Relaxed structures: VAl2Cl8

One point defect at a time was put into VAl2Cl8: Al vacancy; V interstitial. The perfect cell has 44 atoms. Its lattice was held, and the atoms relaxed.

A neutral Al vacancy in VAl2Cl8 (C2/c), 44-atom cell, spin-polarized, relaxed in r2SCAN+D3(BJ):
43
Lattice="8.4518 -3.7766 -0.0765 0.8456 3.7766 8.7029 -7.6062 -7.5533 8.7794" pbc="T T T"
Cl -0.261 -1.811 1.781
V 6.485 -3.688 2.254
Cl 4.863 -2.206 2.411
Cl 2.709 -0.048 4.037
Al 3.464 -5.64 4.055
Cl 2.201 -3.836 4.225
Cl 7.206 -3.836 4.325
Cl -1.513 -3.862 4.833
Cl 4.414 -5.449 6.004
Cl -4.087 -5.681 6.26
Cl 4.39 -2.121 6.39
V 2.838 -3.625 6.527
Cl 1.064 -1.917 6.771
Cl 1.076 2.047 6.876
Cl 1.102 -5.413 7.05
Cl -1.483 -0.095 8.219
Cl -1.467 -7.638 8.254
Al -0.39 -1.86 8.39
Cl 6.951 0.05 8.429
Al -0.392 -9.417 8.487
Cl -1.634 -3.648 8.465
Cl -5.267 -7.623 8.827
Cl 3.265 -3.91 8.925
Al 1.995 1.869 8.854
Al 2.022 -5.712 9.004
Cl 3.117 0.12 9.049
Cl 3.149 -7.458 9.123
Cl 0.599 -2.067 10.322
Cl 0.58 -9.559 10.423
Cl 0.598 -5.631 10.625
V -1.087 -3.807 10.884
Cl 5.691 -1.819 11.106
Cl -2.885 -5.43 11.185
Cl -2.73 -2.011 11.407
Cl 3.132 -3.582 12.597
Al -3.04 -6.644 13.017
Cl -5.53 -3.692 12.98
Cl -0.519 -3.624 13.293
Cl -1.158 -7.503 13.394
Al -1.775 -1.848 13.351
Cl -3.182 -5.327 14.834
V -4.953 -3.727 15.091
Cl 1.893 -5.685 15.532

A neutral Al vacancy in VAl2Cl8 (C2/c), 44-atom cell, spin-polarized, relaxed in rVV10:
43
Lattice="8.4349 -3.7445 -0.123 0.7959 3.7445 8.688 -7.6391 -7.489 8.811" pbc="T T T"
Cl -0.257 -1.839 1.822
V 6.452 -3.66 2.224
Cl 4.821 -2.18 2.362
Al 3.389 -5.598 3.996
Cl 2.661 -0.079 3.994
Cl 2.172 -3.758 4.134
Cl 7.174 -3.789 4.305
Cl -1.485 -3.785 4.846
Cl 4.355 -5.436 5.971
Cl -4.103 -5.58 6.318
Cl 4.402 -2.094 6.32
V 2.793 -3.582 6.504
Cl 1.005 -1.87 6.725
Cl 1.026 2.016 6.866
Cl 1.052 -5.398 7.028
Cl -1.57 -0.047 8.206
Cl -1.564 -7.522 8.268
Al -0.451 -9.308 8.448
Al -0.456 -1.819 8.367
Cl 6.881 0.031 8.359
Cl -1.7 -3.637 8.454
Cl -5.291 -7.533 8.897
Cl 3.222 -3.83 8.939
Al 1.967 1.835 8.862
Al 1.986 -5.658 9.007
Cl 3.09 0.06 9.029
Cl 3.121 -7.422 9.125
Cl 0.539 -2.042 10.324
Cl 0.525 -9.46 10.417
Cl 0.534 -5.612 10.644
V -1.153 -3.789 10.884
Cl 5.626 -1.845 11.043
Cl -2.949 -5.405 11.159
Cl -2.797 -1.992 11.413
Cl 3.011 -3.599 12.533
Al -3.093 -6.624 13.033
Cl -5.583 -3.664 12.956
Cl -0.574 -3.615 13.302
Cl -1.169 -7.461 13.363
Al -1.827 -1.808 13.381
Cl -3.228 -5.307 14.862
V -5.022 -3.678 15.102
Cl 1.771 -5.579 15.451

A neutral V interstitial in VAl2Cl8 (C2/c), 44-atom cell, spin-polarized, relaxed in r2SCAN+D3(BJ):
45
Lattice="8.4518 -3.7766 -0.0765 0.8456 3.7766 8.7029 -7.6062 -7.5533 8.7794" pbc="T T T"
Cl -0.274 -1.931 1.921
V 6.53 -3.847 2.086
Cl 4.9 -2.081 2.716
Al 3.4 -5.693 3.992
Cl 2.204 -3.881 4.074
Cl 2.404 0.05 4.102
Cl 7.159 -3.716 4.494
Cl -1.254 -3.741 4.612
Al 5.94 -1.921 4.622
Cl 4.422 -5.505 5.906
Cl -3.771 -5.315 6.224
Cl 4.527 -1.965 6.265
V 2.768 -3.739 6.494
Cl 1.041 -1.947 6.765
Cl 1.085 -5.497 7.045
Cl 0.891 1.925 7.173
Cl -1.583 -0.211 8.268
Al -0.397 -1.926 8.387
Cl 6.692 0.206 8.398
Al -0.621 -9.273 8.452
Cl -1.742 -7.503 8.473
Cl -1.599 -3.737 8.476
Cl 3.33 -3.937 8.909
Cl 3.207 -7.498 9.045
Al 2.096 -5.725 8.963
Al 2.026 1.73 9.019
Cl 3.103 -0.065 9.08
Cl -5.048 -7.955 9.379
Cl 0.569 -9.621 10.245
Cl 0.623 -2.107 10.303
Cl 0.683 -5.672 10.611
V -1.036 -3.85 10.894
Cl 5.661 -1.875 11.054
Cl -2.721 -5.665 11.222
Cl -2.681 -2.04 11.42
Cl 3.118 -3.673 12.56
Cl -5.476 -4.035 12.67
Al -4.12 -5.71 12.891
Cl -0.427 -3.547 13.287
Al -1.566 -1.699 13.26
Cl -0.509 -7.732 13.519
Cl -2.945 -5.497 14.71
V -5.666 -3.592 15.09
Cl 1.488 -5.328 15.414
V -4.085 -3.535 15.721

A neutral V interstitial in VAl2Cl8 (C2/c), 44-atom cell, spin-polarized, relaxed in rVV10:
45
Lattice="8.4349 -3.7445 -0.123 0.7959 3.7445 8.688 -7.6391 -7.489 8.811" pbc="T T T"
Cl -0.266 -1.954 1.981
V 6.507 -3.835 2.061
Cl 4.861 -2.06 2.679
Al 3.355 -5.659 3.964
Cl 2.156 -3.821 4.039
Cl 2.316 -0.024 4.048
Cl 7.13 -3.704 4.488
Al 5.916 -1.88 4.601
Cl -1.262 -3.667 4.66
Cl 4.389 -5.438 5.894
Cl -3.808 -5.222 6.289
Cl 4.487 -1.877 6.259
V 2.721 -3.663 6.475
Cl 0.993 -1.855 6.744
Cl 1.027 -5.431 7.022
Cl 0.791 1.909 7.193
Cl -1.685 -0.159 8.29
Cl 6.629 0.182 8.34
Al -0.647 -9.188 8.434
Cl -1.789 -7.409 8.431
Al -0.459 -1.871 8.382
Cl -1.65 -3.713 8.465
Cl 3.279 -3.857 8.908
Cl 3.194 -7.457 9.008
Al 2.056 -5.68 8.954
Al 1.98 1.715 9.032
Cl 3.1 -0.076 9.067
Cl -5.09 -7.828 9.396
Cl 0.53 -9.538 10.262
Cl 0.572 -2.064 10.318
Cl 0.632 -5.66 10.623
V -1.095 -3.83 10.896
Cl 5.583 -1.907 10.996
Cl -2.773 -5.683 11.157
Cl -2.767 -2.026 11.432
Cl 3.008 -3.686 12.537
Cl -5.558 -4.033 12.587
Al -4.195 -5.728 12.828
Cl -0.496 -3.534 13.307
Al -1.644 -1.665 13.292
Cl -0.528 -7.627 13.49
Cl -2.985 -5.52 14.655
V -5.749 -3.592 15.022
Cl 1.458 -5.255 15.392
V -4.141 -3.556 15.672
